Relaxed structures: Ga6AlAs5Sb2

In Ga6AlAs5Sb2, one Sb atom in 6 (next to 3 Al and 1 Ga) was replaced by Si, Se or Te. All runs used one cell of 42 atoms, in which the atoms and the lattice relaxed.

Ga6AlAs5Sb2 (P1), relaxed in r2SCAN:
42
Lattice="-0.0008 -7.116 -0.0007 -6.1572 3.5573 0.0005 0.0007 2.3697 -23.5244" pbc="T T T"
Ga 0 -4.747 -23.222
Ga -2.052 -1.189 -23.221
Ga -4.104 2.369 -23.221
As -2.052 -3.56 -22.44
As -4.104 -0.002 -22.44
As 0.001 -0.002 -22.44
Ga -2.052 -3.561 -19.982
Ga -4.105 -0.003 -19.981
Ga 0.001 -0.002 -19.981
As -4.105 -2.374 -19.201
As 0 -2.374 -19.201
As -2.052 1.184 -19.201
Ga -4.105 -2.375 -16.743
Ga 0 -2.374 -16.743
Ga -2.052 1.184 -16.743
As 0 -4.746 -15.963
As -2.052 -1.188 -15.962
As -4.105 2.37 -15.962
Ga 0 -4.745 -13.506
Ga -2.052 -1.188 -13.505
Ga -4.105 2.37 -13.505
As -2.053 -3.559 -12.723
As -4.105 -0.001 -12.722
As 0 -0.001 -12.722
Ga -2.053 -3.559 -10.266
Ga -4.105 -0.002 -10.265
Ga 0 -0.001 -10.265
As -4.105 -2.373 -9.484
As 0 -2.372 -9.484
As -2.052 1.185 -9.483
Ga -4.105 -2.374 -7.041
Ga 0 -2.373 -7.041
Ga -2.052 1.184 -7.041
Sb -0.001 -4.743 -6.032
Sb -2.053 -1.185 -6.032
Sb -4.105 2.373 -6.031
Al 0 -4.746 -3.374
Al -2.052 -1.188 -3.374
Al -4.104 2.37 -3.373
Sb -2.053 -3.559 -2.345
Sb -4.105 -0.001 -2.345
Sb 0 0 -2.345

Ga6AlAs5Sb2 (P1), relaxed in PBEsol:
42
Lattice="-0.0007 -7.0995 -0.0006 -6.1444 3.5492 0.0004 0.0007 2.3646 -23.5156" pbc="T T T"
Ga 0 -4.735 -23.198
Ga -2.048 -1.185 -23.198
Ga -4.096 2.364 -23.197
As -2.048 -3.551 -22.427
As -4.096 -0.002 -22.427
As 0 -0.001 -22.427
Ga -2.048 -3.552 -19.969
Ga -4.096 -0.002 -19.969
Ga 0 -0.002 -19.969
As -4.096 -2.368 -19.192
As 0 -2.368 -19.192
As -2.048 1.182 -19.192
Ga -4.096 -2.369 -16.735
Ga 0 -2.368 -16.735
Ga -2.048 1.181 -16.735
As 0 -4.734 -15.958
As -2.048 -1.185 -15.958
As -4.096 2.365 -15.957
Ga 0 -4.734 -13.504
Ga -2.048 -1.185 -13.504
Ga -4.096 2.365 -13.504
As -2.048 -3.551 -12.722
As -4.096 -0.001 -12.722
As 0 -0.001 -12.722
Ga -2.048 -3.551 -10.27
Ga -4.096 -0.002 -10.269
Ga 0 -0.001 -10.269
As -4.097 -2.368 -9.49
As 0 -2.367 -9.49
As -2.048 1.182 -9.489
Ga -4.096 -2.368 -7.054
Ga 0 -2.367 -7.054
Ga -2.048 1.182 -7.054
Sb -0.001 -4.732 -6.027
Sb -2.049 -1.183 -6.027
Sb -4.097 2.367 -6.027
Al 0 -4.734 -3.374
Al -2.048 -1.185 -3.374
Al -4.096 2.365 -3.373
Sb -2.048 -3.55 -2.331
Sb -4.096 -0.001 -2.331
Sb 0 0 -2.331

Si substituting for Sb (next to 3 Al and 1 Ga) in Ga6AlAs5Sb2 (P1), 1 in 6, relaxed in r2SCAN:
42
Lattice="0 -7.0594 -0.0031 -6.1137 3.5297 0.0015 0 2.3428 -23.5168" pbc="T T T"
Ga 0 -4.713 -23.39
Ga -2.038 -1.184 -23.215
Ga -4.076 2.346 -23.213
As -2.018 -3.549 -22.464
As -4.095 -0.019 -22.462
As 0 0.015 -22.462
Ga -2.031 -3.54 -20.016
Ga -4.083 -0.011 -20.014
Ga 0 0.001 -20.014
As -4.072 -2.363 -19.217
As 0 -2.356 -19.217
As -2.042 1.167 -19.215
Ga -4.075 -2.36 -16.768
Ga 0 -2.358 -16.768
Ga -2.039 1.17 -16.767
As 0 -4.713 -15.974
As -2.038 -1.183 -15.969
As -4.076 2.347 -15.968
Ga 0 -4.713 -13.524
Ga -2.037 -1.182 -13.52
Ga -4.076 2.348 -13.519
As -2.038 -3.536 -12.725
As -4.076 -0.006 -12.723
As 0 -0.006 -12.718
Ga -2.038 -3.536 -10.276
Ga -4.076 -0.006 -10.274
Ga 0 -0.006 -10.267
As -4.073 -2.358 -9.471
As 0 -2.363 -9.471
As -2.041 1.171 -9.47
Ga -4.076 -2.357 -7.037
Ga 0 -2.355 -7.037
Ga -2.037 1.173 -7.036
Sb 0 -4.717 -5.959
Sb -2.034 -1.18 -5.956
Sb -4.08 2.35 -5.955
Al 0 -4.879 -3.266
Al -1.89 -1.09 -3.263
Al -4.224 2.44 -3.262
Sb -2.037 -3.533 -2.343
Sb -4.077 -0.003 -2.342
Si 0 -0.004 -2.285

Si substituting for Sb (next to 3 Al and 1 Ga) in Ga6AlAs5Sb2 (P1), 1 in 6, relaxed in PBEsol:
42
Lattice="0 -7.0435 -0.0034 -6.0988 3.5218 0.0017 0 2.3366 -23.4721" pbc="T T T"
Ga 0 -4.704 -23.334
Ga -2.033 -1.182 -23.176
Ga -4.066 2.34 -23.174
As -2.014 -3.541 -22.423
As -4.085 -0.02 -22.422
As 0 0.014 -22.421
Ga -2.027 -3.533 -19.978
Ga -4.072 -0.011 -19.976
Ga 0 -0.001 -19.976
As -4.062 -2.358 -19.183
As 0 -2.352 -19.183
As -2.037 1.164 -19.181
Ga -4.065 -2.356 -16.737
Ga 0 -2.354 -16.737
Ga -2.034 1.166 -16.735
As 0 -4.704 -15.946
As -2.033 -1.181 -15.941
As -4.066 2.341 -15.939
Ga 0 -4.703 -13.499
Ga -2.032 -1.18 -13.495
Ga -4.067 2.342 -13.493
As -2.033 -3.528 -12.702
As -4.066 -0.007 -12.701
As 0 -0.006 -12.695
Ga -2.033 -3.529 -10.256
Ga -4.066 -0.007 -10.255
Ga 0 -0.007 -10.246
As -4.062 -2.353 -9.455
As 0 -2.359 -9.454
As -2.036 1.169 -9.453
Ga -4.068 -2.353 -7.024
Ga 0 -2.349 -7.023
Ga -2.031 1.169 -7.022
Sb 0 -4.704 -5.942
Sb -2.03 -1.178 -5.94
Sb -4.068 2.344 -5.938
Al 0 -4.875 -3.261
Al -1.88 -1.085 -3.259
Al -4.219 2.436 -3.257
Sb -2.032 -3.525 -2.341
Sb -4.067 -0.003 -2.339
Si 0 -0.005 -2.264

Se substituting for Sb (next to 3 Al and 1 Ga) in Ga6AlAs5Sb2 (P1), 1 in 6, relaxed in r2SCAN:
42
Lattice="0 -7.1127 -0.0034 -6.1648 3.5564 0.0017 0 2.3595 -23.4423" pbc="T T T"
Ga -2.055 -1.194 -23.12
Ga -4.11 2.362 -23.118
Ga 0 -4.746 -23.024
As -2.067 -3.56 -22.381
As -4.098 -0.004 -22.379
As 0 -0.018 -22.381
Ga -2.052 -3.564 -19.89
Ga -4.113 -0.008 -19.888
Ga 0 -0.002 -19.889
As -4.112 -2.376 -19.146
As 0 -2.381 -19.146
As -2.053 1.18 -19.144
Ga -4.11 -2.376 -16.676
Ga 0 -2.377 -16.676
Ga -2.055 1.181 -16.674
As 0 -4.748 -15.913
As -2.054 -1.192 -15.913
As -4.11 2.365 -15.912
Ga 0 -4.749 -13.453
Ga -2.054 -1.192 -13.453
Ga -4.111 2.364 -13.451
As -2.056 -3.564 -12.69
As -4.109 -0.008 -12.689
As 0 -0.009 -12.684
Ga -2.055 -3.564 -10.237
Ga -4.11 -0.007 -10.236
Ga 0 -0.007 -10.226
As -4.105 -2.376 -9.462
As 0 -2.385 -9.46
As -2.059 1.18 -9.46
Ga -4.105 -2.374 -7.029
Ga 0 -2.385 -7.028
Ga -2.06 1.182 -7.027
Sb 0 -4.766 -6.011
Sb -2.041 -1.185 -6.012
Sb -4.123 2.371 -6.01
Al 0 -4.833 -3.372
Al -1.976 -1.142 -3.374
Al -4.189 2.415 -3.372
Se 0 -0.003 -2.391
Sb -2.056 -3.558 -2.344
Sb -4.109 -0.002 -2.342

Se substituting for Sb (next to 3 Al and 1 Ga) in Ga6AlAs5Sb2 (P1), 1 in 6, relaxed in PBEsol:
42
Lattice="0 -7.0958 -0.0046 -6.152 3.5479 0.0023 0 2.3499 -23.3847" pbc="T T T"
Ga -2.05 -1.195 -23.064
Ga -4.102 2.353 -23.061
Ga 0 -4.738 -22.985
As -2.062 -3.556 -22.329
As -4.09 -0.008 -22.327
As 0 -0.021 -22.329
Ga -2.046 -3.56 -19.845
Ga -4.106 -0.012 -19.843
Ga 0 -0.003 -19.844
As -4.102 -2.376 -19.102
As 0 -2.377 -19.102
As -2.05 1.172 -19.1
Ga -4.101 -2.373 -16.636
Ga 0 -2.373 -16.637
Ga -2.051 1.175 -16.634
As 0 -4.74 -15.88
As -2.05 -1.192 -15.877
As -4.102 2.356 -15.875
Ga 0 -4.74 -13.422
Ga -2.05 -1.191 -13.42
Ga -4.102 2.356 -13.418
As -2.052 -3.558 -12.665
As -4.1 -0.01 -12.662
As 0 -0.012 -12.655
Ga -2.051 -3.557 -10.215
Ga -4.101 -0.009 -10.212
Ga 0 -0.009 -10.2
As -4.096 -2.372 -9.442
As 0 -2.383 -9.44
As -2.056 1.176 -9.44
Ga -4.095 -2.369 -7.011
Ga 0 -2.382 -7.01
Ga -2.057 1.179 -7.009
Sb 0 -4.758 -5.993
Sb -2.035 -1.183 -5.995
Sb -4.116 2.364 -5.992
Al 0 -4.825 -3.36
Al -1.967 -1.135 -3.362
Al -4.185 2.413 -3.36
Sb -2.052 -3.549 -2.333
Sb -4.1 -0.001 -2.331
Se 0 -0.002 -2.348

Te substituting for Sb (next to 3 Al and 1 Ga) in Ga6AlAs5Sb2 (P1), 1 in 6, relaxed in r2SCAN:
42
Lattice="0 -7.1314 -0.0087 -6.1978 3.5657 0.0043 0 2.3483 -23.5243" pbc="T T T"
Ga -2.065 -1.206 -23.167
Ga -4.133 2.36 -23.162
Ga 0 -4.766 -23.031
As -2.089 -3.58 -22.424
As -4.109 -0.014 -22.42
As 0 -0.039 -22.422
Ga -2.071 -3.576 -19.932
Ga -4.127 -0.01 -19.927
Ga 0 -0.016 -19.929
As -4.137 -2.391 -19.192
As 0 -2.399 -19.194
As -2.061 1.175 -19.188
Ga -4.134 -2.389 -16.722
Ga 0 -2.392 -16.723
Ga -2.064 1.177 -16.718
As 0 -4.77 -15.964
As -2.066 -1.206 -15.965
As -4.132 2.36 -15.96
Ga 0 -4.77 -13.504
Ga -2.066 -1.205 -13.504
Ga -4.132 2.361 -13.499
As -2.067 -3.585 -12.745
As -4.13 -0.019 -12.741
As 0 -0.021 -12.741
Ga -2.066 -3.583 -10.291
Ga -4.131 -0.018 -10.287
Ga 0 -0.018 -10.286
As -4.132 -2.398 -9.524
As 0 -2.401 -9.522
As -2.066 1.168 -9.519
Ga -4.128 -2.391 -7.092
Ga 0 -2.402 -7.09
Ga -2.07 1.175 -7.087
Sb 0 -4.785 -6.081
Sb -2.059 -1.206 -6.084
Sb -4.139 2.359 -6.08
Al 0 -4.717 -3.442
Al -2.104 -1.214 -3.446
Al -4.094 2.352 -3.442
Te 0 -0.012 -2.356
Sb -2.067 -3.572 -2.333
Sb -4.13 -0.007 -2.329

Te substituting for Sb (next to 3 Al and 1 Ga) in Ga6AlAs5Sb2 (P1), 1 in 6, relaxed in PBEsol:
42
Lattice="0 -7.1116 -0.0109 -6.185 3.5558 0.0055 0.0001 2.3343 -23.4732" pbc="T T T"
Ga -2.061 -1.209 -23.117
Ga -4.124 2.346 -23.112
Ga 0 -4.76 -22.989
As -2.083 -3.578 -22.377
As -4.102 -0.023 -22.371
As 0 -0.046 -22.374
Ga -2.065 -3.573 -19.89
Ga -4.12 -0.017 -19.885
Ga 0 -0.021 -19.886
As -4.127 -2.393 -19.153
As 0 -2.398 -19.154
As -2.058 1.163 -19.147
Ga -4.124 -2.388 -16.686
Ga 0 -2.389 -16.687
Ga -2.061 1.168 -16.681
As 0 -4.763 -15.935
As -2.061 -1.208 -15.933
As -4.124 2.347 -15.927
Ga 0 -4.761 -13.477
Ga -2.061 -1.205 -13.474
Ga -4.124 2.351 -13.469
As -2.063 -3.58 -12.724
As -4.122 -0.024 -12.719
As 0 -0.026 -12.717
Ga -2.062 -3.576 -10.273
Ga -4.123 -0.02 -10.267
Ga 0 -0.021 -10.263
As -4.122 -2.395 -9.509
As 0 -2.398 -9.507
As -2.063 1.161 -9.503
Ga -4.117 -2.385 -7.079
Ga 0 -2.4 -7.077
Ga -2.067 1.17 -7.073
Sb 0 -4.778 -6.069
Sb -2.053 -1.205 -6.071
Sb -4.132 2.351 -6.065
Al 0 -4.702 -3.437
Al -2.098 -1.208 -3.438
Al -4.087 2.348 -3.433
Sb -2.063 -3.562 -2.319
Sb -4.122 -0.006 -2.314
Te 0 -0.01 -2.333
